Crystal record: Hf2ZrS4Te2 (C2/m)

Hf2ZrS4Te2 was modelled from Hf2ZrS4Se2 (C2/m; itself made from HfS2 by substitution) by replacing Se by Te.

We optimised the atoms and lattice with plane-wave PBE+D3(BJ) in our DFT code, keeping the symmetry. We then ran the hybrid HSE06@PBE (GPAW) on the result. For comparison we relaxed it with the machine-learned potential PET-OMAD-S+D3(BJ).

Computing times, on virtual CPUs of a shared Intel Xeon (Granite Rapids) server
Method | k-points | One run
PBE+D3(BJ) (our DFT code) | 5×5×5 | 1.7 min on 1 CPU
r2SCAN+D3(BJ) (our DFT code) | 5×5×5 | 1.8 min on 2 CPUs
HSE06@PBE (GPAW) | 3×3×3 | not given
PET-OMAD-S+D3(BJ) | n/a | under 1 s on 1 CPU
One run is the wall time to compute the 9-atom cell from scratch, at fixed geometry with those k-points, plus any analysis of its bands, orbitals and charges, which differs between methods.

The HSE06@PBE k-mesh misses a band edge, which was reached by a step of 0.52 eV along the PBE+D3(BJ) bands. Spin-orbit coupling is left out of the properties listed below, though the crystal holds Te. The formation energy's elemental references include the S8 molecule.

data_Hf2ZrS4Te2
_symmetry_space_group_name_H-M 'C2/m'
_symmetry_Int_Tables_number 12
_cell_length_a 6.416
_cell_length_b 11.132
_cell_length_c 6.322
_cell_angle_alpha 90
_cell_angle_beta 95.22
_cell_angle_gamma 90
loop_
_atom_site_label
_atom_site_fract_x
_atom_site_fract_y
_atom_site_fract_z
S1 0.1905 0.3346 0.2246
Te1 0.1872 0 0.2988
Zr1 0 0.5 0
Hf1 0 0.1745 0

Hf has 4 S at 2.52 to 2.55 and 2 Te at 2.89 Å; Zr has 4 S at 2.57 and 2 Te at 2.88 Å.

Property | PBE+D3(BJ) | HSE06@PBE | PET-OMAD-S+D3(BJ)
Band gap (eV) | 0.10 | 0.83 | n/a
Formation energy (eV/atom) | −1.383 | n/a | −1.403
Volume per atom (Å³) | 24.98 | n/a | 23.09
Bulk modulus (GPa) | 31 | n/a | 40
Shear modulus (GPa) | 22 | n/a | 29
Debye temperature from elasticity (K) | 215 | n/a | 240

At 0 K, PBE+D3(BJ) finds no imaginary vibration at the zone centre.